Orthorhombic Ta3Ti5Si8 from first principles

The starting structure is that of TiSi (Pmm2), with 3/8 of the Ti replaced by Ta in one ordered arrangement.

We optimised the atoms and lattice with plane-wave PBE in our DFT code, keeping the symmetry. We then ran r2SCAN (VASP) on the result. For comparison we relaxed it with the machine-learned potential PET-OMat-S.

Computing times, on virtual CPUs of a shared Intel Xeon (Granite Rapids) server
Method | k-points | One run
PBE (our DFT code) | 8×4×3 | 2.6 min on 1 CPU
r2SCAN (VASP) | 8×4×3 | not given
PET-OMat-S | n/a | under 1 s on 1 CPU
One run is the wall time to compute the 16-atom cell from scratch, at fixed geometry with those k-points, plus any analysis of its bands, orbitals and charges, which differs between methods.

A machine-learned potential finds that this structure, once disturbed, distorts and gains at least 16 meV per atom. The density of states is a broadened average over interpolated bands, and can be 20% or more from the value at the Fermi level itself.

Formation energy (eV/atom): PBE gives −0.417, PET-OMat-S gives −0.418
Volume per atom (Å³): PBE gives 15.14, PET-OMat-S gives 15.32
Bulk modulus (GPa): PET-OMat-S gives 133
Density of states within 0.4 eV of E_F (states/eV per atom): PBE gives 0.59, r2SCAN gives 0.54

It has no band gap in PBE, and the states at the Fermi level are mainly Ti d and Ta d.

At 0 K, PET-OMat-S finds it unstable, with imaginary vibration in a supercell of 32 atoms (down to 46i cm⁻¹).

data_Ta3Ti5Si8
_symmetry_space_group_name_H-M 'Pmm2'
_symmetry_Int_Tables_number 25
_cell_length_a 3.582
_cell_length_b 7.568
_cell_length_c 8.937
_cell_angle_alpha 90
_cell_angle_beta 90
_cell_angle_gamma 90
loop_
_atom_site_label
_atom_site_fract_x
_atom_site_fract_y
_atom_site_fract_z
Si1 0 0.2505 0.2952
Si2 0.5 0.2546 0.0203
Si3 0 0.2507 0.7737
Si4 0.5 0.2506 0.536
Ti1 0 0.5 0.0174
Ti2 0 0.5 0.5235
Ti3 0.5 0.5 0.7706
Ti4 0.5 0 0.7692
Ti5 0 0 0.5229
Ta1 0.5 0.5 0.2677
Ta2 0.5 0 0.2683
Ta3 0 0 0.0159